Relaxed structures: Ir6CoGa5

One point defect at a time was put into Ir6CoGa5: Ga vacancy (site 2 of 3); Ga vacancy (site 3 of 3); Ir vacancy (8-fold site). The perfect cell has 24 atoms. Its lattice was held, and the atoms relaxed.

A neutral Ga vacancy (site 2 of 3) in Ir6CoGa5 (Immm), 24-atom cell, spin-polarized, relaxed in PBEsol:
23
Lattice="4.2322 6.0077 0 4.2322 -6.0077 0 -2.1161 -3.0038 -6.3741" pbc="T T T"
Ir 4.24 -4.506 -6.363
Co 2.116 -3.004 -6.371
Ir -0.008 -1.502 -6.363
Ir -0.008 -4.47 -6.336
Ir 4.241 -1.538 -6.336
Ir 2.123 -4.541 -4.271
Ir 2.109 -1.466 -4.271
Ir 6.358 -1.526 -4.271
Ga 0 0 -4.251
Ir 2.106 1.526 -4.271
Ga 0.074 -3.009 -4.231
Ga 4.158 -2.999 -4.231
Ga 4.232 0 -4.245
Ir 4.269 -4.521 -2.127
Ir -0.037 -1.486 -2.127
Ir 4.27 -1.48 -2.128
Ga 2.114 -0.073 -2.075
Ga 6.35 0.073 -2.075
Ir 4.194 1.48 -2.128
Ga 2.116 3.004 -2.129
Ga 4.167 -2.992 -0.06
Ga 4.298 2.992 -0.06
Co 0 0 -0.007

A neutral Ga vacancy (site 3 of 3) in Ir6CoGa5 (Immm), 24-atom cell, spin-polarized, relaxed in PBEsol:
23
Lattice="4.2322 6.0077 0 4.2322 -6.0077 0 -2.1161 -3.0038 -6.3741" pbc="T T T"
Ga 2.116 -6.008 -6.373
Ga 2.116 0 -6.368
Ir 4.235 -4.477 -6.343
Co 2.157 -3.012 -6.35
Co 6.307 -2.996 -6.35
Ir 4.23 -1.531 -6.343
Ir 2.109 -4.5 -4.257
Ga 0 -3.004 -4.297
Ir 2.111 -1.518 -4.261
Ir 6.355 -1.508 -4.257
Ir 2.121 1.518 -4.261
Ga 4.234 -5.964 -4.243
Ga 4.23 -0.044 -4.243
Ga 2.172 -3.027 -2.16
Ga 6.292 -2.981 -2.16
Ir 4.243 -4.527 -2.114
Ir 0.009 -1.514 -2.113
Ir 4.222 -1.481 -2.114
Ga 2.116 0 -2.1
Ga 6.348 0 -2.077
Ir 4.223 1.514 -2.113
Ir 2.112 -1.492 -0.013
Ir 2.12 1.492 -0.013

A neutral Ir vacancy (8-fold site) in Ir6CoGa5 (Immm), 24-atom cell, spin-polarized, relaxed in PBEsol:
23
Lattice="4.2322 6.0077 0 4.2322 -6.0077 0 -2.1161 -3.0038 -6.3741" pbc="T T T"
Ga -0.003 -3.133 -4.564
Ga 4.238 -3.003 -4.295
Ir 6.365 -1.506 -4.327
Ga 4.224 0.033 -4.311
Ga 4.241 -5.993 -4.222
Ir 2.131 -4.498 -4.2
Ir 2.103 -1.513 -4.247
Ir 2.105 1.476 -4.189
Ga 6.357 -2.989 -2.152
Ir -0.011 -1.527 -2.185
Ir 4.248 -1.494 -2.174
Ga 2.107 -2.971 -2.063
Ga 6.354 0.001 -2.079
Ir 4.219 1.491 -2.127
Ir 4.249 -4.51 -2.047
Ga 2.114 -0.129 -1.81
Ga 4.091 -2.861 0
Ir 6.343 -1.473 0
Co 0.126 -0.106 0
Co 4.112 -0.049 0
Ir 6.331 1.485 0
Ir 2.129 1.626 0
Ga 4.357 3.117 0
